Relaxed structures: Zr3Ag4Ge2

Biaxial strain was applied to Zr3Ag4Ge2 in the (0001) plane. Positive strain is tensile. Indices refer to the conventional cell of the ordered crystal (P-62m). The atoms and the rest of the lattice relaxed, so that the only stress is the imposed one.

Zr3Ag4Ge2 (P-62m), -1% biaxial strain in the (0001) plane, relaxed in PBE (VASP):
{"group": "P-62m", "cell": {"a": 6.873, "c": 4.132}, "sites": [["Ag", "1b", 0, 0, 0.5], ["Ag", "3f", 0, 0.2556, 0], ["Ge", "2c", "1/3", "2/3", 0], ["Zr", "3g", 0, 0.5785, 0.5]]}

Zr3Ag4Ge2 (P-62m), -2% biaxial strain in the (0001) plane, relaxed in PBE (VASP):
{"group": "P-62m", "cell": {"a": 6.804, "c": 4.19}, "sites": [["Ag", "1b", 0, 0, 0.5], ["Ag", "3f", 0, 0.2534, 0], ["Ge", "2c", "1/3", "2/3", 0], ["Zr", "3g", 0, 0.5764, 0.5]]}

Zr3Ag4Ge2 (P-62m), -3% biaxial strain in the (0001) plane, relaxed in PBE (VASP):
{"group": "P-62m", "cell": {"a": 6.734, "c": 4.243}, "sites": [["Ag", "1b", 0, 0, 0.5], ["Ag", "3f", 0, 0.2515, 0], ["Ge", "2c", "1/3", "2/3", 0], ["Zr", "3g", 0, 0.5743, 0.5]]}

Zr3Ag4Ge2 (P-62m), -3% biaxial strain in the (0001) plane, other dimensions held, relaxed in PBE (VASP):
{"group": "P-62m", "cell": {"a": 6.734, "c": 4.066}, "sites": [["Ag", "1a", 0, 0, 0], ["Ag", "3g", 0, 0.2553, 0.5], ["Ge", "2d", "1/3", "2/3", 0.5], ["Zr", "3f", 0, 0.5791, 0]]}
